Relaxed structures: AlB4N4P

Hydrostatic pressure was applied to AlB4N4P. The atoms and the lattice relaxed at each pressure.

AlB4N4P (Cm), at 2.5 GPa, relaxed in rev-vdW-DF2 (VASP):
{"group": "Cm", "cell": {"a": 15.915, "b": 2.718, "c": 4.849, "beta": 93.04}, "sites": [["Al", "2a", 0.2093, 0, 0.7358], ["B", "2a", 0.0044, 0, 0.0193], ["B", "2a", 0.0946, 0.5, 0.3667], ["B", "2a", 0.2927, 0.5, 0.18], ["B", "2a", 0.414, 0, 0.6803], ["N", "2a", 0.0652, 0, 0.2476], ["N", "2a", 0.1529, 0.5, 0.5957], ["N", "2a", 0.2687, 0, 0.0752], ["N", "2a", 0.4743, 0, 0.9079], ["P", "2a", 0.359, 0.5, 0.5185]]}

AlB4N4P (Cm), at 5 GPa, relaxed in rev-vdW-DF2 (VASP):
{"group": "Cm", "cell": {"a": 15.688, "b": 2.729, "c": 4.42, "beta": 92.33}, "sites": [["Al", "2a", 0.168, 0, 0.1449], ["B", "2a", 0.102, 0.5, 0.6382], ["B", "2a", 0.2937, 0.5, 0.8249], ["B", "2a", 0.4179, 0, 0.3384], ["B", "2a", 0.4929, 0.5, 0.9482], ["N", "2a", 0.0795, 0, 0.7966], ["N", "2a", 0.1507, 0.5, 0.3876], ["N", "2a", 0.2663, 0, 0.9219], ["N", "2a", 0.4719, 0, 0.0917], ["P", "2a", 0.3923, 0.5, 0.5806]]}

AlB4N4P (Cm), at 7.5 GPa, relaxed in rev-vdW-DF2 (VASP):
{"group": "Cm", "cell": {"a": 15.46, "b": 2.724, "c": 4.334, "beta": 94.75}, "sites": [["Al", "2a", 0.1709, 0, 0.1524], ["B", "2a", 0.1013, 0.5, 0.6363], ["B", "2a", 0.2922, 0.5, 0.8205], ["B", "2a", 0.4153, 0, 0.33], ["B", "2a", 0.4917, 0.5, 0.9448], ["N", "2a", 0.0784, 0, 0.7926], ["N", "2a", 0.1552, 0.5, 0.399], ["N", "2a", 0.2682, 0, 0.9291], ["N", "2a", 0.4727, 0, 0.0949], ["P", "2a", 0.3894, 0.5, 0.5734]]}
